Relaxed structures: Pb3Ti2SnO9

Biaxial strain was applied to Pb3Ti2SnO9 in the (001) plane. Positive strain is tensile. Indices refer to the conventional cell of the ordered crystal (Pm). On the tetragonal axes of the simpler crystal in which Ti and Sn aren't told apart, (001) is of the type {101}. The atoms and the rest of the lattice relaxed, so that the only stress is the imposed one.

Pb3Ti2SnO9 (Pm), relaxed in r2SCAN (VASP):
{"group": "Pm", "cell": {"a": 5.738, "b": 3.973, "c": 8.946, "beta": 106.03}, "sites": [["O", "1a", 0.1604, 0, 0.3229], ["O", "1a", 0.5052, 0, 0.997], ["O", "1a", 0.8343, 0, 0.6737], ["O", "1b", 0.1694, 0.5, 0.8348], ["O", "1b", 0.338, 0.5, 0.1576], ["O", "1b", 0.5193, 0.5, 0.5078], ["O", "1b", 0.6689, 0.5, 0.8365], ["O", "1b", 0.8449, 0.5, 0.1699], ["O", "1b", 0.9905, 0.5, 0.5048], ["Pb", "1a", 0.0865, 0, 0.0243], ["Pb", "1a", 0.4162, 0, 0.708], ["Pb", "1a", 0.7145, 0, 0.3868], ["Sn", "1b", 0.1933, 0.5, 0.3484], ["Ti", "1b", 0.5588, 0.5, 0.0258], ["Ti", "1b", 0.88, 0.5, 0.692]]}

Pb3Ti2SnO9 (Pm), relaxed in LAK (VASP):
{"group": "Pm", "cell": {"a": 5.832, "b": 3.973, "c": 9.02, "beta": 104.69}, "sites": [["O", "1a", 0.1539, 0, 0.3207], ["O", "1a", 0.5064, 0, 0.9985], ["O", "1a", 0.8294, 0, 0.6706], ["O", "1b", 0.1633, 0.5, 0.8308], ["O", "1b", 0.3371, 0.5, 0.1574], ["O", "1b", 0.5106, 0.5, 0.5059], ["O", "1b", 0.6679, 0.5, 0.8364], ["O", "1b", 0.8468, 0.5, 0.1694], ["O", "1b", 0.9845, 0.5, 0.5011], ["Pb", "1a", 0.094, 0, 0.0282], ["Pb", "1a", 0.4219, 0, 0.7107], ["Pb", "1a", 0.7199, 0, 0.3882], ["Sn", "1b", 0.1964, 0.5, 0.3502], ["Ti", "1b", 0.5667, 0.5, 0.0295], ["Ti", "1b", 0.8817, 0.5, 0.6926]]}

Pb3Ti2SnO9 (Pm), +0.75% biaxial strain in the (001) plane, relaxed in r2SCAN (VASP):
{"group": "Pm", "cell": {"a": 5.784, "b": 4.003, "c": 8.896, "beta": 105.95}, "sites": [["O", "1a", 0.1555, 0, 0.3254], ["O", "1a", 0.5052, 0, 0.9983], ["O", "1a", 0.833, 0, 0.6741], ["O", "1b", 0.1661, 0.5, 0.8341], ["O", "1b", 0.3377, 0.5, 0.1577], ["O", "1b", 0.5164, 0.5, 0.5094], ["O", "1b", 0.6681, 0.5, 0.837], ["O", "1b", 0.8443, 0.5, 0.1706], ["O", "1b", 0.9864, 0.5, 0.5032], ["Pb", "1a", 0.092, 0, 0.0229], ["Pb", "1a", 0.4208, 0, 0.706], ["Pb", "1a", 0.72, 0, 0.385], ["Sn", "1b", 0.1943, 0.5, 0.3486], ["Ti", "1b", 0.5611, 0.5, 0.0262], ["Ti", "1b", 0.8795, 0.5, 0.6917]]}

Pb3Ti2SnO9 (Pm), +0.75% biaxial strain in the (001) plane, relaxed in PBEsol (VASP):
{"group": "Pm", "cell": {"a": 5.758, "b": 3.989, "c": 8.855, "beta": 106.15}, "sites": [["O", "1a", 0.1452, 0, 0.325], ["O", "1a", 0.5047, 0, 0.998], ["O", "1a", 0.8371, 0, 0.6763], ["O", "1b", 0.1712, 0.5, 0.8348], ["O", "1b", 0.3352, 0.5, 0.1569], ["O", "1b", 0.5171, 0.5, 0.5131], ["O", "1b", 0.6724, 0.5, 0.8383], ["O", "1b", 0.8412, 0.5, 0.1716], ["O", "1b", 0.9842, 0.5, 0.5029], ["Pb", "1a", 0.089, 0, 0.0203], ["Pb", "1a", 0.4226, 0, 0.7044], ["Pb", "1a", 0.7247, 0, 0.3825], ["Sn", "1b", 0.1959, 0.5, 0.3489], ["Ti", "1b", 0.5586, 0.5, 0.0246], ["Ti", "1b", 0.8814, 0.5, 0.6924]]}

Pb3Ti2SnO9 (Pm), +0.75% biaxial strain in the (001) plane, relaxed in LAK (VASP):
{"group": "Pm", "cell": {"a": 5.878, "b": 4.002, "c": 8.974, "beta": 104.12}, "sites": [["O", "1a", 0.1494, 0, 0.3217], ["O", "1a", 0.5078, 0, 0.9998], ["O", "1a", 0.8282, 0, 0.6708], ["O", "1b", 0.1606, 0.5, 0.8295], ["O", "1b", 0.336, 0.5, 0.1568], ["O", "1b", 0.505, 0.5, 0.5069], ["O", "1b", 0.6672, 0.5, 0.8364], ["O", "1b", 0.8461, 0.5, 0.1693], ["O", "1b", 0.9789, 0.5, 0.499], ["Pb", "1a", 0.1004, 0, 0.0286], ["Pb", "1a", 0.4262, 0, 0.7091], ["Pb", "1a", 0.7243, 0, 0.3877], ["Sn", "1b", 0.1968, 0.5, 0.3506], ["Ti", "1b", 0.5705, 0.5, 0.0302], ["Ti", "1b", 0.8829, 0.5, 0.6938]]}

Pb3Ti2SnO9 (Pm), +1.5% biaxial strain in the (001) plane, relaxed in r2SCAN (VASP):
{"group": "Pm", "cell": {"a": 5.827, "b": 4.033, "c": 8.849, "beta": 105.91}, "sites": [["O", "1a", 0.1506, 0, 0.3283], ["O", "1a", 0.5054, 0, 0.9998], ["O", "1a", 0.832, 0, 0.6746], ["O", "1b", 0.1627, 0.5, 0.8336], ["O", "1b", 0.3374, 0.5, 0.1581], ["O", "1b", 0.513, 0.5, 0.5118], ["O", "1b", 0.6678, 0.5, 0.8378], ["O", "1b", 0.8435, 0.5, 0.1715], ["O", "1b", 0.9823, 0.5, 0.5016], ["Pb", "1a", 0.0973, 0, 0.021], ["Pb", "1a", 0.4249, 0, 0.7033], ["Pb", "1a", 0.7268, 0, 0.3824], ["Sn", "1b", 0.1952, 0.5, 0.3487], ["Ti", "1b", 0.5631, 0.5, 0.0265], ["Ti", "1b", 0.8785, 0.5, 0.6913]]}

Pb3Ti2SnO9 (Pm), +1.5% biaxial strain in the (001) plane, relaxed in PBEsol (VASP):
{"group": "Pm", "cell": {"a": 5.801, "b": 4.019, "c": 8.81, "beta": 106.15}, "sites": [["O", "1a", 0.1431, 0, 0.3275], ["O", "1a", 0.505, 0, 0.9993], ["O", "1a", 0.8358, 0, 0.6768], ["O", "1b", 0.1683, 0.5, 0.8343], ["O", "1b", 0.335, 0.5, 0.157], ["O", "1b", 0.5142, 0.5, 0.5144], ["O", "1b", 0.6717, 0.5, 0.8389], ["O", "1b", 0.8407, 0.5, 0.1724], ["O", "1b", 0.9807, 0.5, 0.5017], ["Pb", "1a", 0.0942, 0, 0.019], ["Pb", "1a", 0.4265, 0, 0.7024], ["Pb", "1a", 0.7286, 0, 0.3806], ["Sn", "1b", 0.1958, 0.5, 0.3489], ["Ti", "1b", 0.5602, 0.5, 0.0249], ["Ti", "1b", 0.8806, 0.5, 0.6921]]}

Pb3Ti2SnO9 (Pm), +1.5% biaxial strain in the (001) plane, relaxed in LAK (VASP):
{"group": "Pm", "cell": {"a": 5.922, "b": 4.032, "c": 8.923, "beta": 104.17}, "sites": [["O", "1a", 0.1481, 0, 0.3246], ["O", "1a", 0.5082, 0, 0.0015], ["O", "1a", 0.8262, 0, 0.6708], ["O", "1b", 0.1541, 0.5, 0.829], ["O", "1b", 0.3365, 0.5, 0.1574], ["O", "1b", 0.5041, 0.5, 0.5092], ["O", "1b", 0.6647, 0.5, 0.8366], ["O", "1b", 0.846, 0.5, 0.1701], ["O", "1b", 0.9774, 0.5, 0.4979], ["Pb", "1a", 0.1047, 0, 0.0264], ["Pb", "1a", 0.4287, 0, 0.7069], ["Pb", "1a", 0.7325, 0, 0.3849], ["Sn", "1b", 0.1992, 0.5, 0.3512], ["Ti", "1b", 0.5715, 0.5, 0.031], ["Ti", "1b", 0.8785, 0.5, 0.6924]]}

Pb3Ti2SnO9 (Pm), +2.25% biaxial strain in the (001) plane, relaxed in r2SCAN (VASP):
{"group": "Pm", "cell": {"a": 5.867, "b": 4.063, "c": 8.808, "beta": 105.81}, "sites": [["O", "1a", 0.1476, 0, 0.3306], ["O", "1a", 0.5064, 0, 0.0014], ["O", "1a", 0.8305, 0, 0.6746], ["O", "1b", 0.159, 0.5, 0.8328], ["O", "1b", 0.3375, 0.5, 0.1583], ["O", "1b", 0.5091, 0.5, 0.5138], ["O", "1b", 0.6675, 0.5, 0.8385], ["O", "1b", 0.8437, 0.5, 0.1722], ["O", "1b", 0.9784, 0.5, 0.5001], ["Pb", "1a", 0.1024, 0, 0.0197], ["Pb", "1a", 0.4282, 0, 0.7009], ["Pb", "1a", 0.732, 0, 0.3803], ["Sn", "1b", 0.1954, 0.5, 0.3489], ["Ti", "1b", 0.5654, 0.5, 0.0271], ["Ti", "1b", 0.8773, 0.5, 0.691]]}

Pb3Ti2SnO9 (Pm), +2.25% biaxial strain in the (001) plane, relaxed in PBEsol (VASP):
{"group": "Pm", "cell": {"a": 5.841, "b": 4.049, "c": 8.77, "beta": 106.24}, "sites": [["O", "1a", 0.1416, 0, 0.3297], ["O", "1a", 0.5055, 0, 0.0006], ["O", "1a", 0.8346, 0, 0.6772], ["O", "1b", 0.1655, 0.5, 0.8339], ["O", "1b", 0.3351, 0.5, 0.1572], ["O", "1b", 0.5112, 0.5, 0.5157], ["O", "1b", 0.6713, 0.5, 0.8394], ["O", "1b", 0.8406, 0.5, 0.1731], ["O", "1b", 0.9775, 0.5, 0.5006], ["Pb", "1a", 0.0993, 0, 0.0178], ["Pb", "1a", 0.4298, 0, 0.7003], ["Pb", "1a", 0.7319, 0, 0.3787], ["Sn", "1b", 0.1951, 0.5, 0.3488], ["Ti", "1b", 0.5617, 0.5, 0.0252], ["Ti", "1b", 0.8797, 0.5, 0.6919]]}

Pb3Ti2SnO9 (Pm), +2.25% biaxial strain in the (001) plane, relaxed in LAK (VASP):
{"group": "Pm", "cell": {"a": 5.964, "b": 4.062, "c": 8.88, "beta": 103.79}, "sites": [["O", "1a", 0.1463, 0, 0.326], ["O", "1a", 0.5098, 0, 0.0034], ["O", "1a", 0.8242, 0, 0.6704], ["O", "1b", 0.1491, 0.5, 0.8279], ["O", "1b", 0.3364, 0.5, 0.1573], ["O", "1b", 0.5001, 0.5, 0.5108], ["O", "1b", 0.6633, 0.5, 0.8367], ["O", "1b", 0.8464, 0.5, 0.1705], ["O", "1b", 0.9738, 0.5, 0.4962], ["Pb", "1a", 0.1102, 0, 0.0258], ["Pb", "1a", 0.4315, 0, 0.7055], ["Pb", "1a", 0.7377, 0, 0.3835], ["Sn", "1b", 0.2002, 0.5, 0.3517], ["Ti", "1b", 0.5747, 0.5, 0.0323], ["Ti", "1b", 0.8769, 0.5, 0.6922]]}

Pb3Ti2SnO9 (Pm), +2.25% biaxial strain in the (001) plane, other dimensions held, relaxed in r2SCAN (VASP):
{"group": "Pm", "cell": {"a": 5.87, "b": 4.063, "c": 8.958, "beta": 106.38}, "sites": [["O", "1a", 0.1498, 0, 0.3271], ["O", "1a", 0.5053, 0, 0.9997], ["O", "1a", 0.8296, 0, 0.6733], ["O", "1b", 0.1587, 0.5, 0.832], ["O", "1b", 0.3371, 0.5, 0.1576], ["O", "1b", 0.5108, 0.5, 0.5109], ["O", "1b", 0.6668, 0.5, 0.8383], ["O", "1b", 0.8431, 0.5, 0.1712], ["O", "1b", 0.9815, 0.5, 0.5014], ["Pb", "1a", 0.1036, 0, 0.0232], ["Pb", "1a", 0.4291, 0, 0.7049], ["Pb", "1a", 0.7283, 0, 0.3854], ["Sn", "1b", 0.1939, 0.5, 0.3482], ["Ti", "1b", 0.565, 0.5, 0.0266], ["Ti", "1b", 0.8779, 0.5, 0.6905]]}

Pb3Ti2SnO9 (Pm), +2.25% biaxial strain in the (001) plane, other dimensions held, relaxed in PBEsol (VASP):
{"group": "Pm", "cell": {"a": 5.844, "b": 4.049, "c": 8.92, "beta": 106.46}, "sites": [["O", "1a", 0.142, 0, 0.3266], ["O", "1a", 0.505, 0, 0.9991], ["O", "1a", 0.8333, 0, 0.6755], ["O", "1b", 0.1635, 0.5, 0.8329], ["O", "1b", 0.3352, 0.5, 0.1566], ["O", "1b", 0.5111, 0.5, 0.5136], ["O", "1b", 0.6703, 0.5, 0.839], ["O", "1b", 0.8405, 0.5, 0.1716], ["O", "1b", 0.9795, 0.5, 0.5015], ["Pb", "1a", 0.1014, 0, 0.0209], ["Pb", "1a", 0.4307, 0, 0.7038], ["Pb", "1a", 0.7308, 0, 0.384], ["Sn", "1b", 0.1945, 0.5, 0.3483], ["Ti", "1b", 0.5628, 0.5, 0.0252], ["Ti", "1b", 0.8799, 0.5, 0.6916]]}

Pb3Ti2SnO9 (Pm), +2.25% biaxial strain in the (001) plane, other dimensions held, relaxed in LAK (VASP):
{"group": "Pm", "cell": {"a": 5.964, "b": 4.062, "c": 9.035, "beta": 105.01}, "sites": [["O", "1a", 0.1493, 0, 0.3232], ["O", "1a", 0.5077, 0, 0.0012], ["O", "1a", 0.8242, 0, 0.6699], ["O", "1b", 0.1515, 0.5, 0.8282], ["O", "1b", 0.3374, 0.5, 0.1573], ["O", "1b", 0.5035, 0.5, 0.5075], ["O", "1b", 0.6645, 0.5, 0.8371], ["O", "1b", 0.8456, 0.5, 0.1699], ["O", "1b", 0.978, 0.5, 0.4986], ["Pb", "1a", 0.1098, 0, 0.0285], ["Pb", "1a", 0.4324, 0, 0.7089], ["Pb", "1a", 0.7309, 0, 0.3879], ["Sn", "1b", 0.1965, 0.5, 0.3503], ["Ti", "1b", 0.5716, 0.5, 0.0305], ["Ti", "1b", 0.8776, 0.5, 0.6913]]}
